SrTiPt2Sn (I-4m2)

This crystal was derived from SrTiPt2Al (I-4m2) by replacing Al by Sn.

The geometry is from r2SCAN (our DFT code, 500 eV cutoff) under symmetry constraints. Values from the hybrid HSE06 (our DFT code), PBEsol (our DFT code) and the machine-learned potential PET-MAD-S 1.6 follow a separate relaxation.

Computing times, on virtual CPUs of a shared AMD EPYC server
Method | k-points | One run
r2SCAN (our DFT code) | 8×8×8 | 55 s on 1 CPU
r2SCAN (VASP) | 8×8×8 | not given
PBEsol (our DFT code) | 8×8×8 | 44 s on 1 CPU
rSCAN (GPAW) | 8×8×8 | not given
HSE06 (our DFT code) | 7×7×7 | 58 s on 4 CPUs
PET-MAD-S 1.6 | n/a | under 1 s on 1 CPU
One run is the wall time to compute the 5-atom cell from scratch, at fixed geometry with those k-points, plus any analysis of its bands, orbitals and charges, which differs between methods.

HSE06 tends to make a metal's bands too wide and its moments too large, so a GGA is often nearer to measurement. The density of states is a broadened average over interpolated bands, and can be 20% or more from the value at the Fermi level itself.

The crystal is tetragonal (I-4m2). Its primitive cell in POSCAR format:
SrTiPt2Sn
1.0
0 -4.2913 0
-4.2913 0 0
2.1456 -2.1456 -5.8546
Sn Ti Sr Pt
1 1 1 2
Direct
0.75 0.75 0.5
0.25 0.25 0.5
0 0 0
0.3881 0.6119 0.2239
0.6119 0.3881 0.7761

At 0 K, r2SCAN finds no imaginary vibration at the zone centre.

Property | r2SCAN | HSE06 | PBEsol | PET-MAD-S 1.6
Formation energy (eV/atom) | −0.855 | −0.832 | −0.774 | −0.878
Volume per atom (Å³) | 21.56 | 21.45 | 21.10 | 21.74
Bulk modulus (GPa) | n/a | 111 | 114 | 101
Density of states at E_F (states/eV per atom) | 0.70 | 0.57 | 0.72 | n/a
Shear modulus (GPa) | n/a | 25 | 31 | 33
Debye temperature from elasticity (K) | n/a | 194 | 213 | 218
Highest phonon at Γ (cm⁻¹) | 225 | 225 | 226 | 221

It has no band gap in r2SCAN. It has none in HSE06 either.